Relaxed structures: CaNiZnP2

One point defect at a time was put into CaNiZnP2: P vacancy; H interstitial. The perfect cell has 25 atoms. Its lattice was held, and the atoms relaxed.

CaNiZnP2 (I-4m2), relaxed in r2SCAN:
{"group": "I-4m2", "cell": {"a": 3.846, "c": 11.049}, "sites": [["Ca", "2a", 0, 0, 0], ["Ni", "2c", 0, 0.5, 0.25], ["P", "4e", 0, 0, 0.3719], ["Zn", "2d", 0, 0.5, 0.75]]}

A neutral P vacancy in CaNiZnP2 (I-4m2), 25-atom cell, relaxed in PBEsol:
24
Lattice="1.9298 -5.7894 -5.186 -1.9298 5.7894 -5.186 5.7894 1.9298 -5.186" pbc="T T T"
Ni 5.827 -0.044 -12.992
P 5.699 1.9 -11.667
Ca 3.836 0.025 -10.432
Ca 3.86 3.86 -10.373
P 1.977 -1.968 -9.14
P 1.883 1.968 -9.14
P 5.784 1.685 -8.959
P 1.935 6.035 -8.959
Zn 5.809 -3.206 -8.082
Zn 5.77 -0.653 -8.082
Ni 3.822 1.974 -7.806
Zn 1.93 0 -7.739
Zn 1.991 3.91 -7.728
Ni 3.678 -1.935 -7.598
Ni 0.182 1.935 -7.598
P 3.956 -3.877 -6.504
P 3.95 0.029 -6.481
P -0.097 3.877 -6.504
P 3.86 3.86 -6.267
Ca 1.939 -1.913 -5.162
Ca 1.921 1.913 -5.162
Ni 1.93 0 -2.598
Zn -0.061 1.879 -2.542
Ca 0.023 -0.025 -0.06

A neutral P vacancy in CaNiZnP2 (I-4m2), 25-atom cell, relaxed in r2SCAN:
24
Lattice="1.9232 -5.7695 -5.5244 -1.9232 5.7695 -5.5244 5.7695 1.9232 -5.5244" pbc="T T T"
Ni 5.808 -0.054 -13.795
P 5.697 1.91 -12.532
Ca 3.811 0.051 -11.127
Ca 3.846 3.846 -11.071
P 1.95 -1.976 -9.652
P 1.896 1.976 -9.652
P 5.747 1.685 -9.449
P 1.946 6.008 -9.449
Zn 5.798 -3.224 -8.54
Zn 5.741 -0.623 -8.54
Zn 1.923 0 -8.285
Ni 3.808 1.977 -8.27
Zn 2.005 3.895 -8.208
Ni 3.652 -1.945 -8.115
Ni 0.195 1.945 -8.115
P 3.939 -3.87 -7.05
P -0.093 3.87 -7.05
P 3.919 0.013 -7.008
P 3.846 3.846 -6.697
Ca 1.936 -1.888 -5.498
Ca 1.91 1.888 -5.498
Ni 1.923 0 -2.798
Zn -0.082 1.875 -2.684
Ca 0.036 -0.051 -0.079

A neutral H interstitial in CaNiZnP2 (I-4m2), 25-atom cell, relaxed in PBEsol:
{"group": "I-4", "cell": {"a": 8.63, "c": 10.372}, "sites": [["Ca", "2b", 0, 0, 0.5], ["Ca", "8g", 0.0985, 0.7071, 0.9974], ["H", "2a", 0, 0, 0], ["Ni", "2c", 0, 0.5, 0.25], ["Ni", "8g", 0.1096, 0.2101, 0.7437], ["P", "4e", 0, 0, 0.1596], ["P", "8g", 0.0981, 0.6985, 0.6181], ["P", "8g", 0.1007, 0.6945, 0.389], ["Zn", "2d", 0, 0.5, 0.75], ["Zn", "8g", 0.1027, 0.2155, 0.2587]]}

A neutral H interstitial in CaNiZnP2 (I-4m2), 25-atom cell, relaxed in r2SCAN:
{"group": "I-4", "cell": {"a": 8.601, "c": 11.049}, "sites": [["Ca", "2b", 0, 0, 0.5], ["Ca", "8g", 0.1004, 0.7003, 0.9987], ["H", "2a", 0, 0, 0], ["Ni", "2c", 0, 0.5, 0.25], ["Ni", "8g", 0.1045, 0.2068, 0.7481], ["P", "4e", 0, 0, 0.1512], ["P", "8g", 0.0988, 0.6988, 0.6251], ["P", "8g", 0.1022, 0.6973, 0.3783], ["Zn", "2d", 0, 0.5, 0.75], ["Zn", "8g", 0.1022, 0.2105, 0.2565]]}
